Relaxed structures: CuGaTe2

In CuGaTe2, one Te atom in 18 (next to 3 Cu and 1 Ga) was replaced by As or I. All runs used one cell of 36 atoms, in which the atoms and the lattice relaxed.

As substituting for Te (next to 3 Cu and 1 Ga) in CuGaTe2 (P3m1), 1 in 18, relaxed in r2SCAN (VASP):
{"group": "R3m", "cell": {"a": 12.699, "c": 20.995}, "sites": [["As", "3a", 0, 0, 0.9139], ["Cu", "9b", 0.1042, 0.2084, 0.8924], ["Cu", "9b", 0.1102, 0.5551, 0.8872], ["Cu", "9b", 0.1104, 0.5552, 0.2221], ["Ga", "3a", 0, 0, 0.0268], ["Ga", "3a", 0, 0, 0.3732], ["Ga", "3a", 0, 0, 0.7077], ["Ga", "18c", 0.001, 0.3342, 0.7073], ["Te", "3a", 0, 0, 0.2513], ["Te", "3a", 0, 0, 0.5855], ["Te", "9b", 0.1097, 0.2193, 0.0953], ["Te", "9b", 0.1108, 0.2217, 0.7649], ["Te", "9b", 0.1111, 0.5555, 0.0967], ["Te", "18c", 0.0011, 0.3321, 0.9185]]}

As substituting for Te (next to 3 Cu and 1 Ga) in CuGaTe2 (P3m1), 1 in 18, relaxed in PBEsol (GPAW):
{"group": "R3m", "cell": {"a": 12.611, "c": 20.829}, "sites": [["As", "3a", 0, 0, 0.9121], ["Cu", "9b", 0.105, 0.21, 0.892], ["Cu", "9b", 0.1103, 0.5552, 0.8871], ["Cu", "9b", 0.1105, 0.5553, 0.2221], ["Ga", "3a", 0, 0, 0.027], ["Ga", "3a", 0, 0, 0.3735], ["Ga", "3a", 0, 0, 0.7081], ["Ga", "18c", 0.0011, 0.3341, 0.7075], ["Te", "3a", 0, 0, 0.2503], ["Te", "3a", 0, 0, 0.5846], ["Te", "9b", 0.1092, 0.2184, 0.0961], ["Te", "9b", 0.1109, 0.2218, 0.7661], ["Te", "9b", 0.1111, 0.5555, 0.0977], ["Te", "18c", 0.0011, 0.3322, 0.9174]]}

I substituting for Te (next to 3 Cu and 1 Ga) in CuGaTe2 (P3m1), 1 in 18, relaxed in r2SCAN (VASP):
{"group": "R3m", "cell": {"a": 12.85, "c": 21.067}, "sites": [["Cu", "9b", 0.0997, 0.5499, 0.551], ["Cu", "9b", 0.1099, 0.5549, 0.8899], ["Cu", "9b", 0.1107, 0.2214, 0.5544], ["Ga", "3a", 0, 0, 0.0481], ["Ga", "3a", 0, 0, 0.3731], ["Ga", "3a", 0, 0, 0.7064], ["Ga", "18c", 0.0026, 0.3349, 0.0406], ["I", "3a", 0, 0, 0.9146], ["Te", "3a", 0, 0, 0.2511], ["Te", "3a", 0, 0, 0.5846], ["Te", "9b", 0.1005, 0.5502, 0.7654], ["Te", "9b", 0.1099, 0.5549, 0.4279], ["Te", "9b", 0.111, 0.5555, 0.0962], ["Te", "18c", 0.0006, 0.3347, 0.2521]]}

I substituting for Te (next to 3 Cu and 1 Ga) in CuGaTe2 (P3m1), 1 in 18, relaxed in PBEsol (GPAW):
{"group": "R3m", "cell": {"a": 12.751, "c": 20.907}, "sites": [["Cu", "9b", 0.1009, 0.5505, 0.551], ["Cu", "9b", 0.11, 0.555, 0.8905], ["Cu", "9b", 0.1108, 0.2215, 0.5544], ["Ga", "3a", 0, 0, 0.0479], ["Ga", "3a", 0, 0, 0.3735], ["Ga", "3a", 0, 0, 0.7064], ["Ga", "18c", 0.0025, 0.3345, 0.0406], ["I", "3a", 0, 0, 0.9131], ["Te", "3a", 0, 0, 0.2502], ["Te", "3a", 0, 0, 0.5833], ["Te", "9b", 0.1007, 0.5503, 0.7666], ["Te", "9b", 0.11, 0.555, 0.4284], ["Te", "9b", 0.1107, 0.5553, 0.0971], ["Te", "18c", 0.0005, 0.3346, 0.251]]}
